Computed properties of TaTiRu10 (Imm2)

This crystal was modelled from WRu5 (P-62m) by replacing W by Ta, then replacing 50% of the Ta by Ti in an ordered pattern.

How was it computed?
r2SCAN: meta-GGA DFT (our DFT code), gave the structure
HSE06: hybrid DFT (our DFT code), relaxed for itself
PBEsol: plane-wave DFT (our DFT code), relaxed for itself

Computing times, on virtual CPUs of a shared AMD EPYC server
Method | k-points | One run
r2SCAN (our DFT code) | 7×7×7 | 3.5 min on 1 CPU
PBEsol (our DFT code) | 7×7×7 | 3.3 min on 1 CPU
TM (VASP) | 7×7×7 | not given
r2SCAN+D3(BJ)-ATM+SOC (our DFT code) | 7×7×7 | 4.2 min on 4 CPUs
HSE06 (our DFT code) | 7×7×7 | 3.6 min on 16 CPUs
HSE12s (our DFT code) | 7×7×7 | 3.6 min on 16 CPUs
One run is the wall time to compute the 12-atom cell from scratch, at fixed geometry with those k-points, plus any analysis of its bands, orbitals and charges, which differs between methods.

HSE06 tends to make a metal's bands too wide and its moments too large, so a GGA is often nearer to measurement. The density of states is a broadened average over interpolated bands, and can be 20% or more from the value at the Fermi level itself.

What does the calculation predict?
Property | Method and value
Formation energy (eV/atom) | r2SCAN gives −0.112, HSE06 gives −0.133, PBEsol gives −0.098
Volume per atom (Å³) | r2SCAN gives 14.03, HSE06 gives 13.79, PBEsol gives 13.83
Bulk modulus (GPa) | PBEsol gives 302
Density of states within 0.4 eV of E_F (states/eV per atom) | r2SCAN gives 1.01, HSE06 gives 0.82, PBEsol gives 1.03
Shear modulus (GPa) | PBEsol gives 152

It has no band gap in r2SCAN, and the states at the Fermi level are mainly Ru d. It has none in HSE06 or HSE12s either. The machine-learned potential SevenNet-l3i5 disagrees on the shear modulus, giving 47 GPa.

What is known of its stability?
At 0 K, r2SCAN finds no imaginary vibration at the zone centre.

Where are the atoms?
The crystal is orthorhombic (Imm2). Its primitive cell in extended XYZ format, in Å:
12
Lattice="4.7347 0 0 -2.3674 4.0988 4.3362 -2.3674 -4.0988 4.3362" pbc="T T T"
Ru 0.001 -2.745 4.336
Ru -2.367 1.381 4.336
Ru -2.367 -1.381 4.336
Ru 0.001 2.745 4.336
Ru 0.815 -1.412 6.506
Ru 0.815 -1.412 2.167
Ru 3.103 0 2.166
Ru -1.632 0 6.507
Ru 0.815 1.412 2.167
Ru 0.815 1.412 6.506
Ti 0.003 0 0
Ta -0.002 0 4.336